Crystal record: MnNiCl4 (Cmmm)

This crystal was derived from MnNiF4 (Cmmm; itself made from NiF2 by substitution) by replacing F by Cl.

We optimised the atoms and lattice with plane-wave PBE in VASP, keeping the symmetry. We then ran r2SCAN (VASP) on the result.

Computing times, on virtual CPUs of a shared server
Method | k-points | One run
PBE (VASP) | 5×5×7 | 2.7 min on 1 CPU
r2SCAN (VASP) | 5×5×7 | 6.6 min on 4 CPUs
One run is the wall time to compute the 6-atom cell from scratch, at fixed geometry with those k-points, plus any analysis of its bands, orbitals and charges, which differs between methods.

The formation energy's elemental references include antiferromagnetic fcc Mn. Bulk MnNiCl4 was computed with one antiparallel order, which can lower its symmetry. At its relaxed geometry under PBE, the parallel order ends about 170 meV per magnetic atom higher, and no other order was tried.

Band gap (eV): PBE gives 0.13, r2SCAN gives 1.01
Formation energy (eV/atom): PBE gives −0.852
Spin moment per atom (μB): PBE gives 0.50, r2SCAN gives 0.50
Volume per atom (Å³): PBE gives 20.74
Highest TO phonon at Γ (cm⁻¹): PBE gives 277

The PBE gap is so narrow that the bands may be crossed or inverted.

At 0 K, PBE finds no imaginary vibration at the zone centre.

The crystal is orthorhombic (Cmmm). Its primitive cell in extended XYZ format, in Å:
6
Lattice="4.1714 -4.1211 0 4.1714 4.1211 0 0 0 3.6195" pbc="T T T"
Cl 4.171 1.573 0
Cl 6.657 0 1.81
Cl 4.171 -1.573 0
Cl 1.686 0 1.81
Mn 0 0 0
Ni 4.171 0 1.81

Mn has 6 Cl at 2.47 to 2.55 Å; Ni has 6 Cl at 2.40 to 2.49 Å.